Relaxed structures: TiTa2WN4

In TiTa2WN4, every Ta atom was replaced by V or Nb. Each began in the structure of TiTa2WN4, and the atoms and the lattice relaxed within its symmetry.

TiTa2WN4 (P3m1), relaxed in rev-vdW-DF2 (VASP):
{"group": "P3m1", "cell": {"a": 2.907, "c": 11.371}, "sites": [["N", "1c", "2/3", "1/3", 0.2492], ["N", "1c", "2/3", "1/3", 0.5035], ["N", "1c", "2/3", "1/3", 0.7525], ["N", "1c", "2/3", "1/3", 0.9946], ["Ta", "1a", 0, 0, 0.1242], ["Ta", "1a", 0, 0, 0.3798], ["Ti", "1a", 0, 0, 0.6254], ["W", "1a", 0, 0, 0.8708]]}

TiTa2WN4 (P3m1), relaxed in SCAN+rVV10 (VASP):
{"group": "P3m1", "cell": {"a": 2.892, "c": 11.333}, "sites": [["N", "1c", "2/3", "1/3", 0.2487], ["N", "1c", "2/3", "1/3", 0.503], ["N", "1c", "2/3", "1/3", 0.7534], ["N", "1c", "2/3", "1/3", 0.9944], ["Ta", "1a", 0, 0, 0.1243], ["Ta", "1a", 0, 0, 0.3796], ["Ti", "1a", 0, 0, 0.6255], ["W", "1a", 0, 0, 0.8711]]}

TiV2WN4 (P3m1), relaxed in PBEsol (our DFT code):
{"group": "P3m1", "cell": {"a": 2.788, "c": 10.789}, "sites": [["N", "1c", "2/3", "1/3", 0.0073], ["N", "1c", "2/3", "1/3", 0.2496], ["N", "1c", "2/3", "1/3", 0.4901], ["N", "1c", "2/3", "1/3", 0.7527], ["Ti", "1a", 0, 0, 0.6176], ["V", "1a", 0, 0, 0.132], ["V", "1a", 0, 0, 0.3724], ["W", "1a", 0, 0, 0.8783]]}

TiV2WN4 (P3m1), relaxed in rev-vdW-DF2 (VASP):
{"group": "P3m1", "cell": {"a": 2.806, "c": 10.867}, "sites": [["N", "1c", "2/3", "1/3", 0.0073], ["N", "1c", "2/3", "1/3", 0.2496], ["N", "1c", "2/3", "1/3", 0.4901], ["N", "1c", "2/3", "1/3", 0.7526], ["Ti", "1a", 0, 0, 0.6175], ["V", "1a", 0, 0, 0.1321], ["V", "1a", 0, 0, 0.3725], ["W", "1a", 0, 0, 0.8783]]}

TiV2WN4 (P3m1), relaxed in r2SCAN+SOC (our DFT code):
{"group": "P3m1", "cell": {"a": 2.803, "c": 10.855}, "sites": [["N", "1c", "2/3", "1/3", 0.0063], ["N", "1c", "2/3", "1/3", 0.2492], ["N", "1c", "2/3", "1/3", 0.4899], ["N", "1c", "2/3", "1/3", 0.754], ["Ti", "1a", 0, 0, 0.6174], ["V", "1a", 0, 0, 0.1322], ["V", "1a", 0, 0, 0.3725], ["W", "1a", 0, 0, 0.8785]]}

TiV2WN4 (P3m1), relaxed in SCAN+rVV10 (VASP):
{"group": "P3m1", "cell": {"a": 2.797, "c": 10.849}, "sites": [["N", "1c", "2/3", "1/3", 0.0068], ["N", "1c", "2/3", "1/3", 0.2492], ["N", "1c", "2/3", "1/3", 0.4899], ["N", "1c", "2/3", "1/3", 0.7536], ["Ti", "1a", 0, 0, 0.6175], ["V", "1a", 0, 0, 0.132], ["V", "1a", 0, 0, 0.3726], ["W", "1a", 0, 0, 0.8785]]}

TiV2WN4 (P3m1), relaxed in HSE06 (our DFT code):
{"group": "P3m1", "cell": {"a": 2.784, "c": 10.798}, "sites": [["N", "1c", "2/3", "1/3", 0.0068], ["N", "1c", "2/3", "1/3", 0.2491], ["N", "1c", "2/3", "1/3", 0.489], ["N", "1c", "2/3", "1/3", 0.7544], ["Ti", "1a", 0, 0, 0.6172], ["V", "1a", 0, 0, 0.1325], ["V", "1a", 0, 0, 0.3724], ["W", "1a", 0, 0, 0.8787]]}

TiNb2WN4 (P3m1), relaxed in PBEsol (our DFT code):
{"group": "P3m1", "cell": {"a": 2.894, "c": 11.26}, "sites": [["N", "1c", "2/3", "1/3", 0.2496], ["N", "1c", "2/3", "1/3", 0.5043], ["N", "1c", "2/3", "1/3", 0.7526], ["N", "1c", "2/3", "1/3", 0.9932], ["Nb", "1a", 0, 0, 0.1246], ["Nb", "1a", 0, 0, 0.3797], ["Ti", "1a", 0, 0, 0.625], ["W", "1a", 0, 0, 0.871]]}

TiNb2WN4 (P3m1), relaxed in rev-vdW-DF2 (VASP):
{"group": "P3m1", "cell": {"a": 2.91, "c": 11.337}, "sites": [["N", "1c", "2/3", "1/3", 0.2496], ["N", "1c", "2/3", "1/3", 0.504], ["N", "1c", "2/3", "1/3", 0.7525], ["N", "1c", "2/3", "1/3", 0.9936], ["Nb", "1a", 0, 0, 0.1247], ["Nb", "1a", 0, 0, 0.3796], ["Ti", "1a", 0, 0, 0.6249], ["W", "1a", 0, 0, 0.8711]]}

TiNb2WN4 (P3m1), relaxed in r2SCAN+SOC (our DFT code):
{"group": "P3m1", "cell": {"a": 2.909, "c": 11.342}, "sites": [["N", "1c", "2/3", "1/3", 0.2491], ["N", "1c", "2/3", "1/3", 0.5042], ["N", "1c", "2/3", "1/3", 0.7538], ["N", "1c", "2/3", "1/3", 0.9923], ["Nb", "1a", 0, 0, 0.1247], ["Nb", "1a", 0, 0, 0.3798], ["Ti", "1a", 0, 0, 0.6249], ["W", "1a", 0, 0, 0.8711]]}

TiNb2WN4 (P3m1), relaxed in SCAN+rVV10 (VASP):
{"group": "P3m1", "cell": {"a": 2.901, "c": 11.322}, "sites": [["N", "1c", "2/3", "1/3", 0.2491], ["N", "1c", "2/3", "1/3", 0.5042], ["N", "1c", "2/3", "1/3", 0.7534], ["N", "1c", "2/3", "1/3", 0.9927], ["Nb", "1a", 0, 0, 0.1246], ["Nb", "1a", 0, 0, 0.3797], ["Ti", "1a", 0, 0, 0.6252], ["W", "1a", 0, 0, 0.8711]]}

TiNb2WN4 (P3m1), relaxed in HSE06 (our DFT code):
{"group": "P3m1", "cell": {"a": 2.892, "c": 11.281}, "sites": [["N", "1c", "2/3", "1/3", 0.249], ["N", "1c", "2/3", "1/3", 0.5039], ["N", "1c", "2/3", "1/3", 0.7541], ["N", "1c", "2/3", "1/3", 0.9926], ["Nb", "1a", 0, 0, 0.1248], ["Nb", "1a", 0, 0, 0.3796], ["Ti", "1a", 0, 0, 0.6247], ["W", "1a", 0, 0, 0.8713]]}

TiV2WN4 (P3m1), held on the lattice of TiTa2WN4, relaxed in r2SCAN (our DFT code):
{"group": "P3m1", "cell": {"a": 2.903, "c": 11.355}, "sites": [["N", "1c", "2/3", "1/3", 0.0024], ["N", "1c", "2/3", "1/3", 0.2473], ["N", "1c", "2/3", "1/3", 0.4885], ["N", "1c", "2/3", "1/3", 0.7606], ["Ti", "1a", 0, 0, 0.616], ["V", "1a", 0, 0, 0.133], ["V", "1a", 0, 0, 0.3724], ["W", "1a", 0, 0, 0.8797]]}

TiV2WN4 (P3m1), held on the lattice of TiTa2WN4, relaxed in PBEsol (our DFT code):
{"group": "P3m1", "cell": {"a": 2.89, "c": 11.285}, "sites": [["N", "1c", "2/3", "1/3", 0.0036], ["N", "1c", "2/3", "1/3", 0.2478], ["N", "1c", "2/3", "1/3", 0.4888], ["N", "1c", "2/3", "1/3", 0.7591], ["Ti", "1a", 0, 0, 0.6166], ["V", "1a", 0, 0, 0.1324], ["V", "1a", 0, 0, 0.3722], ["W", "1a", 0, 0, 0.8795]]}

TiV2WN4 (P3m1), held on the lattice of TiTa2WN4, relaxed in rev-vdW-DF2 (VASP):
{"group": "P3m1", "cell": {"a": 2.907, "c": 11.371}, "sites": [["N", "1c", "2/3", "1/3", 0.0035], ["N", "1c", "2/3", "1/3", 0.2477], ["N", "1c", "2/3", "1/3", 0.4888], ["N", "1c", "2/3", "1/3", 0.7591], ["Ti", "1a", 0, 0, 0.6166], ["V", "1a", 0, 0, 0.1326], ["V", "1a", 0, 0, 0.3723], ["W", "1a", 0, 0, 0.8795]]}

TiV2WN4 (P3m1), held on the lattice of TiTa2WN4, relaxed in r2SCAN+SOC (our DFT code):
{"group": "P3m1", "cell": {"a": 2.902, "c": 11.352}, "sites": [["N", "1c", "2/3", "1/3", 0.0025], ["N", "1c", "2/3", "1/3", 0.2473], ["N", "1c", "2/3", "1/3", 0.4884], ["N", "1c", "2/3", "1/3", 0.7605], ["Ti", "1a", 0, 0, 0.6161], ["V", "1a", 0, 0, 0.1329], ["V", "1a", 0, 0, 0.3724], ["W", "1a", 0, 0, 0.8797]]}

TiV2WN4 (P3m1), held on the lattice of TiTa2WN4, relaxed in SCAN+rVV10 (VASP):
{"group": "P3m1", "cell": {"a": 2.892, "c": 11.333}, "sites": [["N", "1c", "2/3", "1/3", 0.0035], ["N", "1c", "2/3", "1/3", 0.2475], ["N", "1c", "2/3", "1/3", 0.4883], ["N", "1c", "2/3", "1/3", 0.7602], ["Ti", "1a", 0, 0, 0.6164], ["V", "1a", 0, 0, 0.1326], ["V", "1a", 0, 0, 0.3716], ["W", "1a", 0, 0, 0.8799]]}

TiV2WN4 (P3m1), held on the lattice of TiTa2WN4, relaxed in HSE06 (our DFT code):
{"group": "P3m1", "cell": {"a": 2.891, "c": 11.308}, "sites": [["N", "1c", "2/3", "1/3", 0.0028], ["N", "1c", "2/3", "1/3", 0.2474], ["N", "1c", "2/3", "1/3", 0.4872], ["N", "1c", "2/3", "1/3", 0.7616], ["Ti", "1a", 0, 0, 0.6154], ["V", "1a", 0, 0, 0.1333], ["V", "1a", 0, 0, 0.3722], ["W", "1a", 0, 0, 0.8802]]}
